Relaxed structures from a DFT study of interstitial Na in LaAlO3 (R-3c)

They can include metastable forms and reference structures, such as a clean host or a free molecule. Learned potentials proposed many of the starting structures, and made any amorphous part.

A periodic cell (Al16La16NaO48, charge +1), relaxed in r2SCAN:
81
Lattice="-5.3688 3.0997 8.7405 -5.3688 -3.0997 -8.7405 0 -6.1993 8.7405" pbc="T T T"
La -5.384 -3.113 -5.451
O -5.322 -4.58 -3.361
O -4.093 -2.15 -3.284
O -6.804 -2.383 -3.204
Al -5.379 -3.1 -2.203
La -2.33 -1.341 -1.375
O -3.91 -3.915 -1.261
La -5.343 -6.169 -1.095
La -8.037 -1.553 -1.101
O -5.553 -1.555 -1.09
O -6.613 -4.03 -1.035
Na -4.046 -2.348 0.014
O -5.3 -7.661 0.99
O -8.057 -3.057 1.046
O -4.167 -5.218 1.095
O -2.473 -3.083 1.064
O -6.813 -0.653 1.105
O -1.424 -0.61 1.053
O -6.867 -5.471 1.229
O -9.499 -0.791 1.184
O -4.117 -0.726 1.233
La -5.764 -3.324 1.395
Al -5.38 -6.243 2.205
Al -8.117 -1.513 2.206
Al -2.67 -1.548 2.193
O -3.93 -6.908 3.181
La -2.685 -4.631 3.245
O -1.262 -2.275 3.208
O -6.615 -7.159 3.288
La -8.149 -4.687 3.343
O -9.343 -2.455 3.292
O -3.979 -2.504 3.252
O -6.698 -2.29 3.265
La -5.36 -0.008 3.269
O -5.508 -4.714 3.38
O -2.742 -0.076 3.363
O -8.147 -0.044 3.353
Al -5.369 -3.109 4.43
Al -0.017 -3.077 4.373
Al -2.67 1.523 4.364
O -7.983 -6.142 5.379
O -2.556 -6.142 5.363
O -5.268 -1.501 5.373
La -2.665 -1.544 5.447
O -4.093 0.917 5.444
La -5.37 -6.218 5.489
O -9.476 -3.905 5.542
O -4.111 -3.933 5.542
O -6.796 -3.717 5.498
O -1.429 -3.707 5.451
La -8.059 -1.541 5.461
O -6.742 0.731 5.489
Al -2.672 -4.609 6.531
Al -5.311 -0.038 6.532
Al -8.038 -4.64 6.58
O -1.2 -5.388 7.517
O -3.911 -0.751 7.543
O -3.897 -5.604 7.636
O -6.614 -5.371 7.57
O -6.592 -0.926 7.633
O -9.281 -5.57 7.657
O -2.743 -3.179 7.736
La -5.376 -3.112 7.652
O -5.383 1.498 7.7
O -8.121 -3.169 7.756
Al -5.386 -6.191 8.738
Al -8.029 -1.562 8.734
Al -2.736 -1.588 8.722
Al -10.69 -6.163 8.754
O -5.311 -4.588 9.727
La -2.707 -4.672 9.829
La -8.039 -4.647 9.825
O -4.153 -2.187 9.806
La -5.382 0 9.838
O -6.82 -2.387 9.918
Al -5.386 -3.114 10.899
O -3.937 -3.844 11.928
O -6.617 -4.036 11.994
O -5.434 -1.608 12.094
Al -8.054 -4.642 13.051
La -5.291 -3.072 14.141

A periodic cell (Al40La40NaO120, charge +1), relaxed in r2SCAN:
201
Lattice="-2.6844 -4.6495 13.1107 8.0532 7.7492 8.7405 -13.4219 1.5498 4.3702" pbc="T T T"
O 1.423 2.414 3.23
La -5.359 0.006 3.284
La 0.005 0.004 3.292
O -1.254 2.173 3.279
O -2.778 -0.038 3.353
Al -2.68 1.548 4.375
Al -8.052 1.55 4.379
O -2.558 3.125 5.42
O 2.771 3.137 5.394
La -2.672 -1.537 5.471
O -6.805 0.666 5.504
O -1.423 0.686 5.516
O -9.484 0.926 5.47
O -4.115 0.925 5.464
O 1.254 0.925 5.466
La -5.369 3.099 5.465
La -0.005 3.096 5.454
Al 2.673 4.637 6.531
Al -10.739 0.004 6.568
Al -5.374 0.003 6.559
Al 0.005 0.005 6.565
O 4.135 3.833 7.491
O -1.259 -0.923 7.648
O -9.311 -0.666 7.624
O -3.94 -0.663 7.617
La -2.696 1.542 7.643
O -3.936 3.721 7.648
O -6.615 3.985 7.61
O -1.261 3.967 7.607
O -6.628 -0.926 7.654
O -10.864 1.527 7.696
O -5.507 1.528 7.682
O -0.128 1.517 7.697
La -8.053 1.55 7.653
O -9.306 3.727 7.655
O 1.42 3.734 7.693
Al -8.06 -1.548 8.747
Al -2.687 -1.534 8.739
Al -10.744 3.102 8.742
Al -5.37 3.1 8.738
Al -0.055 3.068 8.726
Na 4.012 5.411 8.747
O -4.112 -2.155 9.832
O -13.286 0.024 9.811
La -10.734 0.012 9.841
O -7.924 0.03 9.799
La -5.378 0.018 9.83
O -2.548 0.018 9.807
La -0.01 -0.01 9.838
O -6.799 2.476 9.836
O -1.455 2.453 9.825
La -8.061 4.646 9.83
La -2.684 4.645 9.829
O -5.225 4.665 9.793
O 0.019 4.653 9.843
O 1.237 7.095 9.849
O 6.639 7.122 9.803
O -1.418 -2.419 9.859
O -9.483 2.248 9.89
O -4.126 2.213 9.87
O 1.22 2.242 9.919
O -1.442 6.879 9.877
O 3.929 7.017 9.98
La 2.308 4.426 10.15
Al -5.367 -3.046 10.909
Al -8.05 1.548 10.933
Al -2.701 1.539 10.921
Al -5.312 6.166 10.902
Al -0.062 6.235 10.957
Al 5.379 6.214 10.95
O -3.911 -3.793 11.944
La -13.397 -1.536 12.002
La -8.062 -1.543 12.023
La -2.677 -1.539 12.02
O -9.31 0.623 12.019
O -3.943 0.625 12.02
O 1.428 0.601 12.026
O -11.996 0.877 11.991
O -6.617 0.858 11.98
O -1.266 0.871 11.997
La -10.72 3.116 12.018
La -5.371 3.088 12.022
O -6.601 5.293 12.008
O 4.077 5.26 12.015
O -3.927 5.523 11.98
O 1.371 5.511 12.037
O -5.399 7.744 12.019
La -2.687 7.756 12.028
O -10.877 -1.569 12.057
O -5.493 -1.584 12.062
O -0.14 -1.569 12.052
O -8.15 3.039 12.089
O -2.807 3.073 12.053
La -0.124 3.054 12.119
O 2.495 3.055 12.098
O -1.28 5.294 12.051
O -0.144 7.737 12.061
Al -10.74 0.009 13.115
Al -5.367 -0.008 13.113
Al 0.001 -0.015 13.119
Al -8.032 4.627 13.102
Al -2.703 4.657 13.124
Al 2.679 4.651 13.182
O -7.96 -3.041 14.143
La -10.736 -3.088 14.205
La -5.388 -3.112 14.211
O -2.555 -3.063 14.157
O -9.49 -0.858 14.247
O -4.112 -0.875 14.238
O -12.163 -0.621 14.211
O -6.797 -0.625 14.206
O -1.427 -0.622 14.211
La -8.047 1.541 14.206
La -2.712 1.536 14.227
La 2.685 1.539 14.203
O -10.612 1.588 14.163
O -5.234 1.569 14.172
O 0.138 1.573 14.175
O -6.8 3.755 14.236
O -1.438 3.758 14.243
O 3.937 3.763 14.238
O -4.123 4.022 14.2
O 1.248 4.034 14.24
O -9.515 4.051 14.222
O -7.848 6.195 14.212
La -5.37 6.204 14.213
O -2.565 6.221 14.192
La -0.02 6.208 14.227
O 2.822 6.223 14.184
O -4.105 8.434 14.247
Al -2.689 -1.553 15.293
Al -13.407 -1.539 15.306
Al -8.058 -1.547 15.295
Al -10.74 3.046 15.32
Al -5.372 3.098 15.297
Al -0.004 3.101 15.322
O -6.624 -2.247 16.338
O -14.656 -2.454 16.398
O -9.309 -2.474 16.393
O -11.984 -2.213 16.36
La -10.728 -0.02 16.399
O -8.181 -0.028 16.427
La -5.374 -0.012 16.389
O -2.823 -0.024 16.418
La -0.012 -0.012 16.387
O -6.62 2.169 16.387
O -1.254 2.167 16.395
O -9.306 2.434 16.36
O -3.937 2.438 16.361
O 1.432 2.438 16.358
O -5.51 4.634 16.415
O -0.154 4.628 16.434
O 5.231 4.628 16.422
La -8.044 4.66 16.373
La -2.688 4.652 16.399
La 2.685 4.66 16.396
O -3.946 6.833 16.397
O -6.625 7.09 16.372
Al 2.688 1.549 17.42
Al -16.054 -3.067 17.502
Al -2.685 1.547 17.483
Al -8.047 1.55 17.48
Al -5.369 6.203 17.485
O -10.601 -1.527 18.546
O -7.902 3.123 18.535
O 2.867 3.143 18.506
La -13.411 -1.543 18.586
O -12.168 0.663 18.612
O -6.798 0.667 18.607
O -1.434 0.657 18.598
O -9.482 0.927 18.57
O -4.111 0.921 18.57
O 1.285 0.939 18.573
La -5.365 3.099 18.568
O -2.543 3.117 18.553
La -0.009 3.093 18.593
O -4.114 5.313 18.605
O 1.255 5.32 18.604
O -6.799 5.581 18.573
O -1.431 5.581 18.584
Al -8.05 4.649 19.647
Al -10.732 -0.002 19.669
Al -5.367 -0.003 19.66
Al -2.683 4.653 19.671
La 3.043 1.768 20.463
La -8.036 1.544 20.741
O -0.199 1.564 20.742
O -9.302 3.719 20.732
O 1.457 3.711 20.744
O -6.617 3.991 20.726
O -1.258 3.995 20.737
O -10.873 1.527 20.783
O -5.492 1.528 20.78
La -2.682 1.548 20.753
O -3.933 3.727 20.765
Al -5.353 3.094 21.844
Al -0.019 3.123 21.863
O -9.432 2.24 22.939
O -6.777 2.461 22.921
La -7.937 4.695 22.854
O -5.245 4.678 22.915

A periodic cell (Al16La16NaO48, charge +1), relaxed in r2SCAN:
81
Lattice="-5.3688 3.0997 8.7405 -5.3688 -3.0997 -8.7405 0 -6.1993 8.7405" pbc="T T T"
La -5.376 -3.105 -5.481
Al -5.375 -6.15 -4.396
Al -8.014 -1.583 -4.394
O -5.262 -4.593 -3.358
O -6.623 -2.264 -3.34
O -3.944 -2.264 -3.085
Al -5.427 -3.135 -2.2
Na -1.376 -0.793 -2.18
O -6.824 -3.964 -1.254
La -5.4 -6.241 -1.094
La -8.102 -1.558 -1.097
O -4.167 -3.942 -0.975
O -5.493 -1.65 -0.959
La -3.082 -1.78 -0.794
Al -0.014 -0.01 0.012
O -5.266 -7.715 1.014
O -6.649 -5.387 1.025
O -7.975 -3.053 1.008
O -9.329 -0.712 1.025
O -2.651 -3.097 1.085
O -4.019 -0.749 1.095
O -3.96 -5.402 1.241
La -5.461 -3.158 1.169
O -6.673 -0.695 1.238
O -1.306 -0.739 1.234
Al -5.37 -6.238 2.179
Al -8.084 -1.53 2.177
Al -2.699 -1.559 2.252
O -6.788 -7.064 3.115
O -9.489 -2.376 3.113
La -8 -4.613 3.193
O -4.124 -2.4 3.169
O -4.131 -7.057 3.338
O -5.476 -4.712 3.343
La -2.696 -4.658 3.279
O -6.802 -2.379 3.327
O -8.193 -0.057 3.349
La -5.386 -0.008 3.284
O -1.438 -2.376 3.356
O -2.786 -0.072 3.373
Al -5.374 -3.101 4.39
O -7.967 -6.121 5.319
O -2.669 -6.083 5.28
O -9.295 -3.831 5.336
O -6.623 0.722 5.296
O -3.966 -3.828 5.411
La -8.052 -1.525 5.449
O -5.28 -1.509 5.401
La -5.349 -6.209 5.452
La -2.717 -1.573 5.467
O -6.636 -3.805 5.6
O -1.244 -3.824 5.583
O -3.948 0.861 5.583
Al -2.707 -4.645 6.545
Al -5.375 -0.02 6.548
Al -8.027 -4.633 6.553
O -9.496 -5.498 7.452
O -4.124 -5.544 7.513
O -6.849 -0.824 7.511
La -5.37 -3.094 7.626
O -6.82 -5.499 7.688
O -8.182 -3.168 7.707
O -2.813 -3.159 7.698
O -4.126 -0.845 7.689
O -1.443 -5.375 7.787
O -5.395 1.424 7.804
Al -5.44 -6.182 8.75
Al -2.712 -1.567 8.706
Al -8.078 -1.618 8.751
O -5.291 -4.592 9.717
O -6.641 -2.285 9.734
La -8.081 -4.663 9.832
La -2.699 -4.662 9.806
La -5.388 -0.006 9.811
O -3.958 -2.264 9.937
Al -5.386 -3.108 10.845
O -6.787 -3.933 11.846
O -4.077 -3.923 12.01
O -5.442 -1.578 12.021
Al -8.068 -4.656 13.08
La -5.023 -2.902 13.909

A periodic cell (Al40La40NaO120, charge +1), relaxed in r2SCAN:
201
Lattice="-2.6844 -4.6495 13.1107 8.0532 7.7492 8.7405 -13.4219 1.5498 4.3702" pbc="T T T"
O -1.33 2.185 3.193
La -5.39 0.005 3.297
O -2.869 -0.03 3.337
La 0.007 0.008 3.277
O 1.357 2.394 3.309
Al -8.059 1.548 4.374
Al -13.413 1.554 4.393
Al -2.691 1.555 4.367
O -6.737 0.702 5.437
O -1.358 0.708 5.418
O -2.516 3.135 5.416
La -0.015 3.097 5.449
O 2.845 3.137 5.41
La -2.687 -1.53 5.466
O -9.417 0.927 5.548
O -4.052 0.927 5.541
O 1.321 0.924 5.544
La -5.367 3.104 5.463
Al -0.003 0.021 6.546
Al 2.634 4.617 6.536
Al -10.739 0.006 6.556
Al -5.376 0.008 6.556
O -1.324 -0.89 7.546
O -6.693 -0.915 7.576
La -8.056 1.558 7.649
La -2.694 1.573 7.637
O -9.383 3.736 7.568
O -4.019 3.742 7.566
O 1.326 3.731 7.557
O -9.374 -0.718 7.658
O -4.009 -0.681 7.667
O -10.892 1.509 7.719
O -5.546 1.525 7.695
O -0.172 1.518 7.697
O 3.98 3.879 7.721
O -6.702 3.96 7.69
O -1.341 3.951 7.682
O 2.525 6.129 7.743
La 4.989 5.978 7.954
Al -8.054 -1.544 8.743
Al -2.684 -1.475 8.714
Al -10.738 3.104 8.745
Al -5.373 3.102 8.742
Al -0.018 3.096 8.732
O -1.303 -2.332 9.762
O -13.242 0.035 9.785
La -10.707 0.016 9.813
La -5.378 0.012 9.829
La 0.007 0.01 9.83
O -7.908 0.055 9.771
O -2.508 0.057 9.768
O -9.417 2.267 9.815
O -4.042 2.256 9.8
O 1.326 2.26 9.801
La -2.686 4.64 9.837
La -8.046 4.654 9.825
O -5.193 4.674 9.791
O 0.148 4.687 9.784
O -1.377 6.906 9.815
O -4.018 -2.167 9.892
O -6.727 2.471 9.921
O -1.359 2.471 9.914
La 2.585 4.573 9.94
O 3.941 6.866 9.872
O 1.287 7.135 9.91
O 6.646 7.11 9.902
Al -5.376 -3.069 10.916
Al -2.685 1.546 10.921
Al -8.056 1.555 10.928
Al -5.363 6.17 10.931
Al -0.021 6.21 10.934
Al 5.363 6.202 10.995
La -13.328 -1.475 11.914
O -9.381 0.63 11.937
O -4.013 0.628 11.927
O 1.359 0.63 11.935
O -1.323 5.275 11.943
La -2.693 -1.553 12.023
La -8.056 -1.539 12.012
O -12.064 0.842 12.047
O -6.697 0.843 12.048
O -1.324 0.834 12.035
La -10.748 3.089 12.018
La -5.363 3.088 12.018
La -0.035 3.085 12.037
O -6.726 5.275 11.957
O 4.052 5.27 11.981
O -3.997 5.45 12.013
O 1.363 5.498 12.04
La -2.718 7.746 12.023
O -3.996 -3.725 12.08
O -10.888 -1.587 12.065
O -5.546 -1.578 12.062
O -0.162 -1.584 12.067
O -8.23 3.044 12.081
O -2.834 3.045 12.079
O 2.502 3.066 12.064
O -0.177 7.71 12.08
O -5.427 7.626 12.188
Al -10.723 0.005 13.117
Al -5.367 -0.002 13.107
Al -0.003 -0.003 13.104
Al -8.056 4.574 13.135
Al -2.686 4.645 13.107
Al 2.679 4.65 13.131
O 0.15 1.591 14.131
O -2.545 6.252 14.129
La -10.736 -3.085 14.209
O -7.889 -3.069 14.161
La -5.361 -3.092 14.19
O -2.511 -3.07 14.166
O -9.401 -0.851 14.169
O -4.04 -0.858 14.161
La -8.044 1.528 14.213
La -2.683 1.543 14.201
La 2.675 1.543 14.202
O -10.568 1.582 14.154
O -5.194 1.577 14.153
O -6.728 3.782 14.179
O -1.364 3.82 14.189
O 3.993 3.786 14.176
O -7.933 6.19 14.21
La -5.355 6.197 14.203
La -0.011 6.204 14.204
O 2.844 6.239 14.158
O -4.042 8.496 14.212
O -12.069 -0.63 14.288
O -6.722 -0.639 14.283
O -1.358 -0.638 14.28
O -9.414 3.986 14.305
O -4.045 4.016 14.277
O 1.317 4.021 14.282
Al -8.05 -1.553 15.298
Al -2.685 -1.551 15.294
Al -13.373 -1.516 15.314
Al -10.737 3.079 15.304
Al -5.364 3.094 15.293
Al -0.003 3.096 15.293
O -14.744 -2.459 16.274
O -9.381 -2.469 16.31
O -6.69 2.175 16.305
O -1.327 2.177 16.3
O -4.003 6.827 16.308
O -12.055 -2.256 16.41
O -6.697 -2.243 16.424
La -10.725 0.004 16.401
O -8.225 -0.034 16.434
La -5.372 -0.002 16.386
O -2.853 -0.037 16.436
La -0.009 -0.002 16.375
O -9.384 2.393 16.435
O -4.007 2.399 16.416
O 1.35 2.351 16.378
La -8.053 4.631 16.387
O -5.534 4.612 16.432
La -2.677 4.647 16.387
La 2.669 4.653 16.384
O 5.243 4.656 16.386
O -6.68 7.066 16.414
O -0.141 4.599 16.46
Al -8.048 1.546 17.483
Al 2.672 1.545 17.45
Al -2.681 1.553 17.476
Al -5.367 6.201 17.46
O 2.744 3.229 18.391
O -10.569 -1.511 18.525
O -12.097 0.706 18.538
O -6.725 0.695 18.533
O -1.364 0.71 18.548
O -7.868 3.132 18.512
O -2.51 3.14 18.511
La -13.417 -1.547 18.583
La -5.349 3.098 18.552
La 0.034 3.104 18.567
O -4.051 5.351 18.551
O 1.307 5.4 18.581
O -6.739 5.581 18.612
O -1.366 5.575 18.645
O -9.409 0.917 18.658
O -4.04 0.918 18.651
O 1.327 0.911 18.693
Al -8.05 4.648 19.599
Al -10.74 0.002 19.666
Al -5.374 0.005 19.661
Na 4.013 2.315 19.663
Al -2.667 4.64 19.656
O -9.339 3.737 20.68
O -3.974 3.717 20.681
O 1.377 3.689 20.706
O -6.632 3.983 20.724
O -10.919 1.52 20.792
La -8.062 1.544 20.767
O -5.534 1.522 20.797
La -2.688 1.536 20.753
O -1.308 3.944 20.773
Al -5.326 3.077 21.826
Al -0.047 3.123 21.875
La -7.682 4.868 22.65
O -9.421 2.171 22.864
O -5.213 4.719 22.85
O -6.743 2.505 22.995

A periodic cell (Al16La16NaO48, charge +1), relaxed in HSE06:
81
Lattice="-5.3688 3.0997 8.7405 -5.3688 -3.0997 -8.7405 0 -6.1993 8.7405" pbc="T T T"
La -5.38 -3.116 -5.454
O -5.297 -4.578 -3.368
O -4.1 -2.127 -3.281
O -6.812 -2.405 -3.204
Al -5.376 -3.103 -2.202
La -2.317 -1.328 -1.388
O -3.897 -3.909 -1.272
La -5.337 -6.169 -1.097
La -8.032 -1.555 -1.098
O -5.566 -1.562 -1.08
O -6.605 -4.051 -1.037
Na -4.042 -2.348 0.014
O -5.273 -7.656 0.983
O -8.049 -3.055 1.045
O -4.176 -5.199 1.097
O -2.461 -3.078 1.057
O -6.828 -0.629 1.109
O -1.436 -0.589 1.051
O -6.875 -5.476 1.234
O -9.516 -0.813 1.188
O -4.133 -0.733 1.247
La -5.761 -3.329 1.403
Al -5.379 -6.245 2.204
Al -8.12 -1.511 2.208
Al -2.674 -1.545 2.193
O -3.918 -6.884 3.183
La -2.682 -4.635 3.237
O -1.254 -2.253 3.207
O -6.604 -7.182 3.282
O -9.334 -2.48 3.29
O -3.966 -2.527 3.254
O -6.689 -2.272 3.266
La -5.357 -0.013 3.267
La -8.156 -4.688 3.351
O -5.54 -4.716 3.383
O -2.767 -0.078 3.37
O -8.178 -0.048 3.361
Al -5.369 -3.109 4.432
Al -0.02 -3.077 4.372
Al -2.668 1.524 4.365
O -7.957 -6.141 5.379
O -2.525 -6.139 5.359
O -5.238 -1.499 5.367
La -2.672 -1.538 5.449
O -4.099 0.94 5.447
La -5.378 -6.218 5.494
O -4.126 -3.958 5.543
O -9.489 -3.929 5.541
O -6.805 -3.692 5.503
O -1.444 -3.68 5.453
La -8.062 -1.54 5.464
O -6.751 0.715 5.486
Al -2.673 -4.607 6.531
Al -5.308 -0.039 6.529
Al -8.036 -4.641 6.581
O -1.19 -5.379 7.51
O -3.897 -0.73 7.541
O -3.887 -5.628 7.632
O -6.597 -5.349 7.572
O -6.58 -0.947 7.629
O -9.267 -5.594 7.654
O -2.771 -3.184 7.744
La -5.374 -3.111 7.654
O -5.388 1.496 7.7
O -8.149 -3.176 7.761
Al -5.386 -6.191 8.743
Al -8.03 -1.563 8.729
Al -2.738 -1.589 8.722
Al -10.688 -6.162 8.753
O -5.282 -4.582 9.723
La -2.714 -4.678 9.831
La -8.043 -4.65 9.826
O -4.164 -2.165 9.81
La -5.381 0.005 9.835
O -6.835 -2.408 9.914
Al -5.389 -3.113 10.897
O -3.928 -3.821 11.931
O -6.607 -4.06 11.988
O -5.463 -1.61 12.095
Al -8.053 -4.642 13.047
La -5.283 -3.068 14.136

A periodic cell (Al16La16NaO48, net moment 1 μB), relaxed in HSE06:
81
Lattice="-5.3688 3.0997 8.7405 -5.3688 -3.0997 -8.7405 0 -6.1993 8.7405" pbc="T T T"
La -5.367 -3.127 -5.46
Al -8.03 -1.574 -4.382
O -5.326 -4.586 -3.344
O -4.108 -2.147 -3.328
O -6.816 -2.413 -3.205
Al -5.363 -3.091 -2.209
O -3.864 -3.888 -1.299
La -2.382 -1.35 -1.346
La -5.332 -6.155 -1.093
La -8.016 -1.559 -1.103
O -5.502 -1.526 -1.133
O -6.596 -4.01 -1.013
Na -4.14 -2.439 0.107
O -5.24 -7.661 0.976
O -8.154 -3.058 1.038
O -2.433 -3.057 1.026
O -4.168 -5.191 1.088
O -6.794 -0.689 1.103
O -1.403 -0.581 1.074
O -6.873 -5.544 1.189
O -9.485 -0.783 1.159
O -4.075 -0.696 1.2
La -5.884 -3.403 1.496
Al -5.359 -6.265 2.198
Al -8.129 -1.498 2.207
Al -2.668 -1.535 2.177
O -3.894 -6.882 3.166
La -2.69 -4.627 3.223
O -3.993 -2.512 3.22
O -1.283 -2.255 3.222
O -6.582 -7.206 3.275
La -8.147 -4.672 3.343
O -9.379 -2.39 3.291
O -6.729 -2.24 3.343
O -8.148 -0.014 3.322
La -5.35 -0.018 3.256
O -5.505 -4.752 3.423
O -2.776 -0.08 3.37
Al -5.358 -3.098 4.445
Al -0.018 -3.067 4.365
O -7.927 -6.151 5.391
O -2.54 -6.15 5.373
O -1.413 -3.716 5.438
O -5.214 -1.484 5.361
La -2.661 -1.543 5.441
O -4.106 0.96 5.439
La -5.379 -6.208 5.48
O -9.457 -3.891 5.527
O -4.087 -3.928 5.518
La -8.051 -1.541 5.452
O -6.769 0.713 5.502
O -6.755 -3.694 5.553
Al -2.66 -4.608 6.52
Al -5.311 -0.025 6.524
Al -8.028 -4.64 6.579
O -1.209 -5.384 7.525
O -3.888 -0.72 7.516
O -9.279 -5.592 7.622
O -3.9 -5.567 7.622
O -6.617 -5.359 7.603
La -5.363 -3.125 7.646
O -6.561 -0.967 7.624
O -2.746 -3.154 7.69
O -5.409 1.496 7.7
O -8.151 -3.177 7.761
Al -10.686 -6.161 8.739
Al -5.366 -6.196 8.732
Al -8.02 -1.56 8.719
Al -2.749 -1.591 8.698
O -5.311 -4.605 9.74
O -4.181 -2.211 9.743
La -8.036 -4.655 9.819
La -2.705 -4.662 9.831
La -5.364 0.006 9.829
O -6.838 -2.412 9.91
Al -5.384 -3.112 10.888
O -3.916 -3.839 11.904
O -6.586 -4.034 12.01
O -5.447 -1.577 12.044
Al -8.041 -4.635 13.048
La -5.265 -3.041 14.119

A periodic cell (Al16La16NaO48, charge +1), relaxed in DD-RSH-CAM:
81
Lattice="-5.3688 3.0997 8.7405 -5.3688 -3.0997 -8.7405 0 -6.1993 8.7405" pbc="T T T"
La -5.38 -3.117 -5.454
O -5.302 -4.579 -3.364
O -4.095 -2.137 -3.283
O -6.807 -2.4 -3.206
Al -5.377 -3.103 -2.203
La -2.318 -1.323 -1.388
O -3.904 -3.911 -1.264
La -5.338 -6.169 -1.096
La -8.032 -1.557 -1.098
O -5.556 -1.561 -1.082
O -6.611 -4.045 -1.038
Na -4.041 -2.346 0.013
O -5.28 -7.661 0.987
O -8.052 -3.058 1.049
O -4.171 -5.213 1.098
O -2.473 -3.08 1.06
O -6.824 -0.637 1.108
O -1.43 -0.596 1.051
O -6.87 -5.472 1.232
O -9.51 -0.809 1.185
O -4.127 -0.731 1.24
La -5.758 -3.333 1.402
Al -5.379 -6.249 2.205
Al -8.121 -1.511 2.209
Al -2.673 -1.545 2.193
O -3.923 -6.891 3.185
La -2.682 -4.631 3.236
O -1.257 -2.256 3.209
O -6.607 -7.175 3.284
O -9.34 -2.471 3.291
O -3.971 -2.518 3.258
O -6.691 -2.28 3.264
La -5.357 -0.015 3.265
La -8.157 -4.688 3.352
O -5.532 -4.715 3.38
O -2.761 -0.075 3.365
O -8.17 -0.048 3.358
Al -5.37 -3.108 4.434
Al -0.021 -3.075 4.372
Al -2.667 1.522 4.365
O -7.963 -6.142 5.381
O -2.532 -6.141 5.362
O -5.247 -1.499 5.37
La -2.672 -1.537 5.449
O -4.094 0.931 5.446
La -5.374 -6.219 5.496
O -4.122 -3.951 5.542
O -9.485 -3.925 5.538
O -6.801 -3.701 5.502
O -1.441 -3.686 5.453
La -8.061 -1.54 5.466
O -6.747 0.722 5.486
Al -2.674 -4.603 6.53
Al -5.307 -0.039 6.529
Al -8.035 -4.64 6.582
O -1.194 -5.383 7.513
O -3.904 -0.736 7.544
O -3.89 -5.616 7.632
O -6.602 -5.355 7.574
O -6.586 -0.939 7.628
O -9.269 -5.586 7.657
O -2.765 -3.181 7.741
La -5.376 -3.112 7.654
O -5.386 1.499 7.696
O -8.142 -3.172 7.757
Al -5.386 -6.19 8.743
Al -8.029 -1.563 8.73
Al -2.74 -1.59 8.721
Al -10.685 -6.161 8.754
O -5.288 -4.586 9.727
La -2.713 -4.679 9.832
La -8.042 -4.649 9.825
O -4.16 -2.173 9.81
La -5.386 0.006 9.832
O -6.829 -2.402 9.911
Al -5.39 -3.113 10.896
O -3.932 -3.825 11.934
O -6.612 -4.052 11.987
O -5.455 -1.609 12.093
Al -8.053 -4.642 13.045
La -5.281 -3.067 14.136

A periodic cell (Al16La16NaO48, net moment 1 μB), relaxed in DD-RSH-CAM:
81
Lattice="-5.3688 3.0997 8.7405 -5.3688 -3.0997 -8.7405 0 -6.1993 8.7405" pbc="T T T"
La -5.367 -3.127 -5.46
Al -8.03 -1.577 -4.381
O -5.33 -4.586 -3.342
O -4.102 -2.155 -3.328
O -6.81 -2.408 -3.209
Al -5.364 -3.091 -2.21
O -3.875 -3.892 -1.289
La -2.377 -1.344 -1.349
La -5.332 -6.154 -1.092
La -8.015 -1.561 -1.101
O -5.496 -1.526 -1.133
O -6.606 -4.006 -1.019
Na -4.136 -2.433 0.101
O -5.248 -7.667 0.983
O -8.153 -3.058 1.039
O -2.446 -3.06 1.031
O -4.161 -5.208 1.089
O -6.793 -0.691 1.102
O -1.399 -0.589 1.072
O -6.867 -5.543 1.183
O -9.481 -0.779 1.158
O -4.072 -0.698 1.195
La -5.882 -3.407 1.496
Al -5.358 -6.271 2.199
Al -8.131 -1.496 2.208
Al -2.668 -1.535 2.178
O -3.901 -6.891 3.17
La -2.691 -4.626 3.222
O -3.995 -2.502 3.227
O -1.285 -2.256 3.222
O -6.587 -7.198 3.276
La -8.15 -4.676 3.346
O -9.383 -2.382 3.291
O -6.729 -2.244 3.341
O -8.143 -0.013 3.32
La -5.351 -0.02 3.256
O -5.494 -4.751 3.419
O -2.769 -0.077 3.364
Al -5.358 -3.096 4.449
Al -0.02 -3.063 4.365
O -7.933 -6.155 5.397
O -2.547 -6.15 5.375
O -1.411 -3.72 5.437
O -5.225 -1.486 5.367
La -2.662 -1.542 5.441
O -4.099 0.947 5.438
La -5.378 -6.209 5.481
O -9.454 -3.887 5.526
O -4.084 -3.922 5.518
La -8.049 -1.539 5.453
O -6.764 0.72 5.499
O -6.752 -3.703 5.552
Al -2.661 -4.604 6.519
Al -5.31 -0.025 6.523
Al -8.027 -4.639 6.582
O -1.212 -5.387 7.527
O -3.897 -0.726 7.521
O -9.281 -5.581 7.627
O -3.902 -5.558 7.622
O -6.62 -5.363 7.604
La -5.365 -3.124 7.646
O -6.568 -0.956 7.624
O -2.744 -3.151 7.687
O -5.404 1.5 7.696
O -8.141 -3.172 7.756
Al -10.684 -6.16 8.741
Al -5.365 -6.195 8.732
Al -8.02 -1.56 8.719
Al -2.752 -1.592 8.695
O -5.315 -4.608 9.743
O -4.176 -2.219 9.744
La -8.036 -4.653 9.819
La -2.704 -4.662 9.83
La -5.367 0.006 9.828
O -6.831 -2.407 9.904
Al -5.385 -3.113 10.886
O -3.922 -3.846 11.907
O -6.593 -4.027 12.006
O -5.443 -1.574 12.041
Al -8.041 -4.636 13.046
La -5.26 -3.037 14.116
